Relaxed structures: MoReS4

Sheets with different numbers of (100) layers were taken from layered MoReS4, stacked as in the bulk. Indices refer to the conventional cell of the ordered crystal (Pmma). On the hexagonal axes of the simpler crystal in which Mo and Re aren't told apart, (100) is of the type {0001}. Each sheet stands free in vacuum, and its atoms and in-plane lattice relaxed.

A sheet of MoReS4 (Pmma), 3 layers, relaxed in PBE+D3(BJ) (VASP):
18
Lattice="3.1067 0 0 0 5.4563 0 0 0 28.3338" pbc="T T F"
S 1.553 4.539 6.468
S 0 1.821 6.601
Re 1.553 0.79 8.118
Mo 0 3.738 8.113
S 0 1.825 9.639
S 1.553 4.535 9.763
S 1.553 0.915 12.529
S 0 3.635 12.641
Mo 0 1.728 14.167
Re 1.553 4.652 14.167
S 0 3.635 15.693
S 1.553 0.915 15.805
S 1.553 4.535 18.571
S 0 1.825 18.694
Re 1.553 0.79 20.215
Mo 0 3.738 20.221
S 0 1.821 21.732
S 1.553 4.539 21.866

A sheet of MoReS4 (Pmma), 3 layers, relaxed in rev-vdW-DF2 (CP2K):
18
Lattice="3.1284 0 0 0 5.5008 0 0 0 28.3338" pbc="T T F"
S 1.564 4.587 6.38
S 0 1.831 6.519
Re 1.564 0.794 8.032
Mo 0 3.775 8.026
S 0 1.836 9.548
S 1.564 4.582 9.677
S 1.564 0.911 12.525
S 0 3.665 12.646
Mo 0 1.73 14.167
Re 1.564 4.693 14.167
S 0 3.665 15.687
S 1.564 0.911 15.809
S 1.564 4.582 18.657
S 0 1.836 18.786
Re 1.564 0.794 20.302
Mo 0 3.775 20.308
S 0 1.831 21.815
S 1.564 4.587 21.954
